TbSmFe (P21/c)

The starting structure is that of Sm2Al (Pnma), with the Sm on one of its sites replaced by Tb, and Al replaced by Fe.

Method
VASP relaxed the atoms and the lattice in PBE, with PBE PAW potentials (Fe_pv, Sm_3, Tb_3), a 520 eV cutoff, Gaussian smearing of 0.1 eV and 4×3×3 k-points along the computed cell's own vectors. The spins are collinear and spin–orbit coupling is left out, so no moment has an orbital part. An atom's moment is the part within a sphere round it, so the atoms' moments needn't add up to the cell's. In a test, such moments on V to Ni lay typically 0.2 to 0.4 μB from measured ordered moments. In a test, a search of spin orders like the one below ended with antiparallel spins for three in four known antiferromagnets, and with parallel ones for seven in eight ferromagnets.

Computing times, on virtual CPUs of a shared server
Method | k-points | Work | Runs | Total CPU time
PBE (VASP) | 4×3×3 | 1 cell of 24 atoms, relaxed | 15 | 18 h
A total includes any relaxation, mostly from another method's geometry, and further runs for band edges, spin states, other properties or references, whose cells and meshes can differ.

The atoms moved far, or the cell changed much in shape, as it relaxed. So its bonds may not be those of the starting structure. The relaxed crystal lies within 0.1 Å of the higher symmetry Pnma. In a test of crystals so near a higher symmetry, about one in twenty had stopped over 1 meV per atom short of its minimum. The 4f electrons of Sm are frozen in the core, as in Sm³⁺, so no computed moment includes theirs. By Hund's rules the free ion has 0.71 μB, from spin and orbit together, and a crystal's field can lower that. The 4f electrons of Tb are frozen in the core, as in Tb³⁺, so no computed moment includes theirs. By Hund's rules the free ion has 9 μB, from spin and orbit together, and a crystal's field can lower that. The PBE formation energy is against the pure elements, each relaxed by the same method, and has no fitted corrections. In a test on known compounds, such values lay typically 0.05 eV per atom from measured enthalpies, and over 0.18 in one case of ten.

Structure
The crystal is monoclinic (P21/c). Its 24-atom cell in JSON:
{"lattice_angstrom": [[-7.2737, -0.0228, 0.0], [0.0, 0.0, -8.5154], [-0.0288, -9.3722, 0.0]], "species": ["Fe", "Fe", "Fe", "Fe", "Fe", "Fe", "Fe", "Fe", "Sm", "Sm", "Sm", "Sm", "Sm", "Sm", "Sm", "Sm", "Tb", "Tb", "Tb", "Tb", "Tb", "Tb", "Tb", "Tb"], "fractional": [[0.2428, 0.8911, 0.8747], [0.7428, 0.6089, 0.8747], [0.7572, 0.1089, 0.6253], [0.2572, 0.3911, 0.6253], [0.2428, 0.8911, 0.3747], [0.7428, 0.6089, 0.3747], [0.7572, 0.1089, 0.1253], [0.2572, 0.3911, 0.1253], [0.4704, 0.1659, 0.8751], [0.9704, 0.3341, 0.8751], [0.5296, 0.8341, 0.6249], [0.0296, 0.6659, 0.6249], [0.4704, 0.1659, 0.3751], [0.9704, 0.3341, 0.3751], [0.5296, 0.8341, 0.1249], [0.0296, 0.6659, 0.1249], [0.3594, 0.5778, 0.8749], [0.8594, 0.9222, 0.8749], [0.6406, 0.4222, 0.6251], [0.1406, 0.0778, 0.6251], [0.3594, 0.5778, 0.3749], [0.8594, 0.9222, 0.3749], [0.6406, 0.4222, 0.1251], [0.1406, 0.0778, 0.1251]]}

Spin moments in μB, without the 4f electrons of Sm and Tb, in the same order of atoms:
PBE: 1.67 −1.67 1.67 −1.67 −1.67 1.67 −1.67 1.67 −0.09 0.09 −0.09 0.09 0.09 −0.09 0.09 −0.09 0.02 −0.02 0.02 −0.02 −0.02 0.02 −0.02 0.02

Results
Property | Method and value
Net spin moment of the 24-atom cell, without the 4f electrons of Sm and Tb | PBE gives 0.00 μB
Formation energy | PBE gives 0.143 eV/atom
Volume | PBE gives 24.19 Å³ per atom

In PBE the state given has antiparallel spins that cancel, and no gap or one of under 0.1 eV. Its spins started with sizes of 3 μB on Fe. The cell was doubled to hold this order. The crystal was first relaxed from a start with parallel spins, and two other patterns of signs were then tried at that geometry. The lower lay 40 meV per atom of Fe below the first state, so it was relaxed in its turn and is the one given. The first had parallel spins, with a net moment of 7.27 μB for this cell. An order that wasn't tried may lie lower. The relaxation kept the symmetry of the atoms and their starting spins. Any distortions of under 0.02 Å were then averaged out. The crystal started in the space group Pnma and ended in P21/c. That change may belong to this one state at 0 K, and need not be seen in a sample.

As the formation energy is positive, the crystal is unstable against its elements in this method.